Computed properties of NiMo2 (I4/mmm)

This crystal was built from TiMo2 (Immm; itself made from Mo by substitution) by replacing Ti by Ni.

How was it computed?
We optimised the atoms and lattice with plane-wave PBEsol in GPAW, keeping the symmetry. For comparison we relaxed it with the machine-learned potential PET-OMat-S.

Computing times, on virtual CPUs of a shared server
Method | k-points | One run
PBEsol (GPAW) | 11×11×11 | 1.7 min on 2 CPUs
r2SCAN (VASP) | 11×11×11 | not given
PET-OMat-S | n/a | under 1 s on 1 CPU
One run is the wall time to compute the 3-atom cell from scratch, at fixed geometry with those k-points, plus any analysis of its bands, orbitals and charges, which differs between methods.

A machine-learned potential finds that this structure, once disturbed, distorts and gains at least 53 meV per atom. The properties listed below are for a state with no moment on Ni. The plasma energy is the unscreened one, from the bands' slopes on the Fermi surface, which was sampled on a fine grid of its own, and not on the k-mesh. It is not the plasmon's energy, which is shifted by transitions between bands. Among metals that have been measured, Drude fits to optical data mostly come within 10% of such values for simple and noble metals. They are up to about 40% lower for transition metals and their compounds, and lower still for strongly correlated ones. The mean over directions is a root mean square. The product ρλ of resistivity and mean free path follows from the Fermi surface alone, which was sampled on a fine grid of its own, and not on the k-mesh. It assumes one mean free path λ for all electrons, and gives neither ρ nor λ by itself. The smaller it is, the less resistivity a thin film's or wire's surfaces add. As a guide to real films it is rough: among metals that have been measured, fits to resistivity against thickness match it for some, and are larger for most, at times tenfold. The mean over directions is a harmonic one, and can be far from the value in any one direction: here the values in the basal plane and along c differ by a factor of up to 1.5.

What does the calculation predict?
Method | Formation energy (eV/atom) | Volume per atom (Å³) | Drude plasma energy (mean over directions), in eV | Resistivity times mean free path, ρλ (mean over directions), in 10⁻¹⁶ Ω m²
PBEsol | 0.210 | 13.89 | 3.89 | 8.79
PET-OMat-S | 0.210 | 14.26 | n/a | n/a

It has no band gap in PBEsol, and the states at the Fermi level are mainly Mo d and Ni d. The force field EAM has no result, as it relaxes the crystal to another structure.

What is known of its stability?
At 0 K, PBEsol in the program VASP finds no imaginary vibration at the zone centre, though PET-OMat-S finds it unstable, with imaginary vibration in a supercell of 24 atoms (down to 30i cm⁻¹). In PBEsol it is unstable against its elements.

Where are the atoms?
The crystal is tetragonal (I4/mmm). Its primitive cell in POSCAR format:
NiMo2
1.0
-3.1777 0 0
0 3.1777 0
1.5889 -1.5889 -4.1258
Ni Mo
1 2
Direct
0.5 0.5 0
0.8326 0.8326 0.6652
0.1674 0.1674 0.3348